Relaxed structures: Sc5Sb

In Sc5Sb at 0.5 GPa, every Sc atom was replaced by Hf or Ta. Each began in the structure of Sc5Sb, and the atoms and the lattice relaxed at 0.5 GPa within its symmetry.

Hf5Sb (Cmmm), at 0.5 GPa, relaxed in r2SCAN (VASP):
{"group": "Cmmm", "cell": {"a": 4.331, "b": 14.039, "c": 4.275}, "sites": [["Hf", "2a", 0, 0, 0], ["Hf", "4i", 0, 0.3315, 0], ["Hf", "4j", 0, 0.1707, 0.5], ["Sb", "2c", 0, 0.5, 0.5]]}

Hf5Sb (Cmmm), at 0.5 GPa, relaxed in PBEsol (VASP):
{"group": "Cmmm", "cell": {"a": 4.286, "b": 13.859, "c": 4.251}, "sites": [["Hf", "2a", 0, 0, 0], ["Hf", "4i", 0, 0.3313, 0], ["Hf", "4j", 0, 0.1694, 0.5], ["Sb", "2c", 0, 0.5, 0.5]]}

Ta5Sb (Cmmm), at 0.5 GPa, relaxed in r2SCAN (VASP):
{"group": "Cmmm", "cell": {"a": 4.588, "b": 13.61, "c": 3.537}, "sites": [["Sb", "2c", 0, 0.5, 0.5], ["Ta", "2a", 0, 0, 0], ["Ta", "4i", 0, 0.3286, 0], ["Ta", "4j", 0, 0.1628, 0.5]]}

Ta5Sb (Cmmm), at 0.5 GPa, relaxed in PBEsol (VASP):
{"group": "Cmmm", "cell": {"a": 4.565, "b": 13.578, "c": 3.49}, "sites": [["Sb", "2c", 0, 0.5, 0.5], ["Ta", "2a", 0, 0, 0], ["Ta", "4i", 0, 0.328, 0], ["Ta", "4j", 0, 0.1633, 0.5]]}
